Relaxed structures: CuIn

In CuIn, one In atom in 12 was replaced by Ge, Cd or Sn. All runs used one cell of 24 atoms, in which the atoms and the lattice relaxed.

CuIn (P63/mmc), relaxed in HSE06:
{"group": "P6_3/mmc", "cell": {"a": 7.847, "c": 4.293}, "sites": [["Cu", "6h", 0.117, 0.5585, 0.75], ["In", "6h", 0.1824, 0.3649, 0.25]]}

CuIn (P63/mmc), relaxed in HSE12s:
{"group": "P6_3/mmc", "cell": {"a": 7.861, "c": 4.307}, "sites": [["Cu", "6h", 0.1169, 0.5585, 0.25], ["In", "6h", 0.1819, 0.3638, 0.75]]}

Ge substituting for In in CuIn (P63/mmc), 1 in 12, relaxed in r2SCAN (doubtful: a reported test of magnetic order or of stability may not show what is said of it):
{"group": "Amm2", "cell": {"a": 8.268, "b": 7.396, "c": 14.282}, "sites": [["Cu", "2a", 0, 0, 0.4462], ["Cu", "2b", 0.5, 0, 0.4466], ["Cu", "4c", 0.2503, 0, 0.5501], ["Cu", "4d", 0, 0.1813, 0.2994], ["Cu", "4e", 0.5, 0.1639, 0.2936], ["Cu", "8f", 0.2405, 0.1625, 0.7056], ["Ge", "2a", 0, 0, 0.7684], ["In", "2b", 0.5, 0, 0.784], ["In", "4c", 0.2435, 0, 0.219], ["In", "4d", 0, 0.2287, 0.0825], ["In", "4e", 0.5, 0.2409, 0.0905], ["In", "8f", 0.2529, 0.2214, 0.9154]]}

Ge substituting for In in CuIn (P63/mmc), 1 in 12, relaxed in PBEsol:
{"group": "Amm2", "cell": {"a": 8.282, "b": 7.479, "c": 13.882}, "sites": [["Cu", "2a", 0, 0, 0.444], ["Cu", "2b", 0.5, 0, 0.4429], ["Cu", "4c", 0.2474, 0, 0.555], ["Cu", "4d", 0, 0.1731, 0.2898], ["Cu", "4e", 0.5, 0.1628, 0.2843], ["Cu", "8f", 0.2446, 0.1611, 0.7152], ["Ge", "2a", 0, 0, 0.7823], ["In", "2b", 0.5, 0, 0.8122], ["In", "4c", 0.2464, 0, 0.1961], ["In", "4d", 0, 0.2466, 0.0857], ["In", "4e", 0.5, 0.2316, 0.5934], ["In", "8f", 0.2494, 0.2494, 0.9122]]}

Ge substituting for In in CuIn (P63/mmc), 1 in 12, relaxed in HSE06 (doubtful: a reported test of magnetic order or of stability may not show what is said of it):
{"group": "Amm2", "cell": {"a": 8.398, "b": 7.505, "c": 14.237}, "sites": [["Cu", "2a", 0, 0, 0.4447], ["Cu", "2b", 0.5, 0, 0.4447], ["Cu", "4c", 0.2481, 0, 0.5504], ["Cu", "4d", 0, 0.1809, 0.2961], ["Cu", "4e", 0.5, 0.1645, 0.2898], ["Cu", "8f", 0.242, 0.1623, 0.7086], ["Ge", "2a", 0, 0, 0.7673], ["In", "2b", 0.5, 0, 0.7897], ["In", "4c", 0.2444, 0, 0.2174], ["In", "4d", 0, 0.2298, 0.0831], ["In", "4e", 0.5, 0.2491, 0.5914], ["In", "8f", 0.2522, 0.2208, 0.9158]]}

Cd substituting for In in CuIn (P63/mmc), 1 in 12, relaxed in r2SCAN:
{"group": "Amm2", "cell": {"a": 8.472, "b": 7.774, "c": 13.439}, "sites": [["Cd", "2b", 0.5, 0, 0.1798], ["Cu", "2a", 0, 0, 0.5602], ["Cu", "2b", 0.5, 0, 0.5594], ["Cu", "4c", 0.2477, 0, 0.4419], ["Cu", "4d", 0, 0.1615, 0.7214], ["Cu", "4e", 0.5, 0.1617, 0.7203], ["Cu", "8f", 0.2494, 0.1609, 0.2796], ["In", "2a", 0, 0, 0.1816], ["In", "4c", 0.2503, 0, 0.8174], ["In", "4d", 0, 0.2284, 0.4102], ["In", "4e", 0.5, 0.2199, 0.4061], ["In", "8f", 0.2516, 0.2291, 0.5915]]}

Cd substituting for In in CuIn (P63/mmc), 1 in 12, relaxed in PBEsol:
{"group": "Amm2", "cell": {"a": 8.422, "b": 7.704, "c": 13.339}, "sites": [["Cd", "2b", 0.5, 0, 0.1791], ["Cu", "2a", 0, 0, 0.5599], ["Cu", "2b", 0.5, 0, 0.5591], ["Cu", "4c", 0.2474, 0, 0.4422], ["Cu", "4d", 0, 0.1618, 0.7212], ["Cu", "4e", 0.5, 0.1619, 0.7202], ["Cu", "8f", 0.2495, 0.161, 0.2796], ["In", "2a", 0, 0, 0.1803], ["In", "4c", 0.2504, 0, 0.8188], ["In", "4d", 0, 0.2312, 0.411], ["In", "4e", 0.5, 0.2216, 0.4066], ["In", "8f", 0.2521, 0.2314, 0.5908]]}

Cd substituting for In in CuIn (P63/mmc), 1 in 12, relaxed in HSE06:
{"group": "Amm2", "cell": {"a": 8.589, "b": 7.825, "c": 13.541}, "sites": [["Cd", "2b", 0.5, 0, 0.1769], ["Cu", "2a", 0, 0, 0.56], ["Cu", "2b", 0.5, 0, 0.559], ["Cu", "4c", 0.2475, 0, 0.4425], ["Cu", "4d", 0, 0.1621, 0.7217], ["Cu", "4e", 0.5, 0.1623, 0.7203], ["Cu", "8f", 0.2499, 0.1615, 0.2797], ["In", "2a", 0, 0, 0.1827], ["In", "4c", 0.2505, 0, 0.8177], ["In", "4d", 0, 0.2288, 0.4105], ["In", "4e", 0.5, 0.2191, 0.4057], ["In", "8f", 0.2516, 0.2291, 0.5915]]}

Cd substituting for In in CuIn (P63/mmc), 1 in 12, relaxed in HSE12s:
{"group": "Amm2", "cell": {"a": 8.614, "b": 7.852, "c": 13.566}, "sites": [["Cd", "2a", 0, 0, 0.8243], ["Cu", "2a", 0, 0, 0.441], ["Cu", "2b", 0.5, 0, 0.4401], ["Cu", "4c", 0.2525, 0, 0.5577], ["Cu", "4d", 0, 0.1623, 0.2796], ["Cu", "4e", 0.5, 0.162, 0.2781], ["Cu", "8f", 0.2499, 0.1615, 0.7206], ["In", "2b", 0.5, 0, 0.817], ["In", "4c", 0.2493, 0, 0.1812], ["In", "4d", 0, 0.2192, 0.5942], ["In", "4e", 0.5, 0.2289, 0.5895], ["In", "8f", 0.2486, 0.2288, 0.4086]]}

Sn substituting for In in CuIn (P63/mmc), 1 in 12, relaxed in r2SCAN:
{"group": "Amm2", "cell": {"a": 8.449, "b": 7.817, "c": 13.554}, "sites": [["Cu", "2a", 0, 0, 0.4399], ["Cu", "2b", 0.5, 0, 0.441], ["Cu", "4c", 0.251, 0, 0.5583], ["Cu", "4d", 0, 0.1616, 0.2779], ["Cu", "4e", 0.5, 0.1618, 0.2789], ["Cu", "8f", 0.2473, 0.1609, 0.7203], ["In", "2b", 0.5, 0, 0.8127], ["In", "4c", 0.2501, 0, 0.1837], ["In", "4d", 0, 0.2211, 0.5921], ["In", "4e", 0.5, 0.2258, 0.5915], ["In", "8f", 0.2513, 0.2234, 0.4078], ["Sn", "2a", 0, 0, 0.8292]]}

Sn substituting for In in CuIn (P63/mmc), 1 in 12, relaxed in PBEsol:
{"group": "Amm2", "cell": {"a": 8.385, "b": 7.777, "c": 13.421}, "sites": [["Cu", "2a", 0, 0, 0.5591], ["Cu", "2b", 0.5, 0, 0.5599], ["Cu", "4c", 0.2494, 0, 0.4411], ["Cu", "4d", 0, 0.1615, 0.7214], ["Cu", "4e", 0.5, 0.1614, 0.722], ["Cu", "8f", 0.2521, 0.1611, 0.2793], ["In", "2a", 0, 0, 0.1836], ["In", "4c", 0.2501, 0, 0.8189], ["In", "4d", 0, 0.2274, 0.4091], ["In", "4e", 0.5, 0.2247, 0.4092], ["In", "8f", 0.2485, 0.225, 0.5912], ["Sn", "2b", 0.5, 0, 0.1719]]}

Sn substituting for In in CuIn (P63/mmc), 1 in 12, relaxed in HSE06:
{"group": "Amm2", "cell": {"a": 8.565, "b": 7.849, "c": 13.697}, "sites": [["Cu", "2a", 0, 0, 0.4407], ["Cu", "2b", 0.5, 0, 0.4412], ["Cu", "4c", 0.2509, 0, 0.5574], ["Cu", "4d", 0, 0.1625, 0.2785], ["Cu", "4e", 0.5, 0.1624, 0.2788], ["Cu", "8f", 0.2473, 0.1615, 0.7199], ["In", "2b", 0.5, 0, 0.8122], ["In", "4c", 0.2499, 0, 0.1847], ["In", "4d", 0, 0.2217, 0.5924], ["In", "4e", 0.5, 0.2251, 0.5919], ["In", "8f", 0.2513, 0.2248, 0.4077], ["Sn", "2a", 0, 0, 0.8281]]}

Sn substituting for In in CuIn (P63/mmc), 1 in 12, relaxed in HSE12s:
{"group": "Amm2", "cell": {"a": 8.587, "b": 7.863, "c": 13.736}, "sites": [["Cu", "2a", 0, 0, 0.441], ["Cu", "2b", 0.5, 0, 0.4413], ["Cu", "4c", 0.2506, 0, 0.5574], ["Cu", "4d", 0, 0.1625, 0.2788], ["Cu", "4e", 0.5, 0.1624, 0.2789], ["Cu", "8f", 0.2475, 0.1616, 0.7199], ["In", "2b", 0.5, 0, 0.8127], ["In", "4c", 0.2497, 0, 0.1845], ["In", "4d", 0, 0.2234, 0.592], ["In", "4e", 0.5, 0.2254, 0.5919], ["In", "8f", 0.2513, 0.2256, 0.408], ["Sn", "2a", 0, 0, 0.8266]]}
